Relaxed structures: Ag2Ta8O21

In Ag2Ta8O21, every Ta atom was replaced by Nb or Sb. Each began in the structure of Ag2Ta8O21, and the atoms and the lattice relaxed within its symmetry.

Ag2Nb8O21 (C2/m), relaxed in PBEsol (VASP) (doubtful: the result may have an error that comes from the set-up or the analysis):
{"group": "C2/m", "cell": {"a": 10.552, "b": 6.476, "c": 10.309, "beta": 100.06}, "sites": [["Ag", "4h", 0, 0.2522, 0.5], ["Nb", "4i", 0.0011, 0, 0.8181], ["Nb", "4i", 0.1232, 0.5, 0.8381], ["Nb", "4i", 0.1973, 0.5, 0.2281], ["Nb", "4i", 0.2428, 0, 0.4324], ["O", "2a", 0, 0, 0], ["O", "4i", 0.0552, 0, 0.3781], ["O", "4i", 0.0978, 0.5, 0.6253], ["O", "4i", 0.163, 0.5, 0.0134], ["O", "4i", 0.2004, 0, 0.2194], ["O", "8j", 0.0446, 0.3147, 0.1873], ["O", "8j", 0.1598, 0.1831, 0.8144], ["O", "8j", 0.229, 0.3206, 0.3936]]}

Ag2Sb8O21 (C2/m), unstable to distortion according to a learned potential, relaxed in PBEsol (VASP) (doubtful: the result may have an error that comes from the set-up or the analysis):
{"group": "C2/m", "cell": {"a": 10.98, "b": 6.535, "c": 10.239, "beta": 99.94}, "sites": [["Ag", "4h", 0, 0.2558, 0.5], ["O", "2a", 0, 0, 0], ["O", "4i", 0.0531, 0, 0.385], ["O", "4i", 0.0934, 0.5, 0.6236], ["O", "4i", 0.179, 0.5, 0.0115], ["O", "4i", 0.2021, 0, 0.2225], ["O", "8j", 0.0457, 0.316, 0.1865], ["O", "8j", 0.1508, 0.1836, 0.8083], ["O", "8j", 0.229, 0.322, 0.3942], ["Sb", "4i", 0.0068, 0, 0.1846], ["Sb", "4i", 0.1169, 0.5, 0.8274], ["Sb", "4i", 0.1999, 0.5, 0.2095], ["Sb", "4i", 0.2394, 0, 0.4308]]}
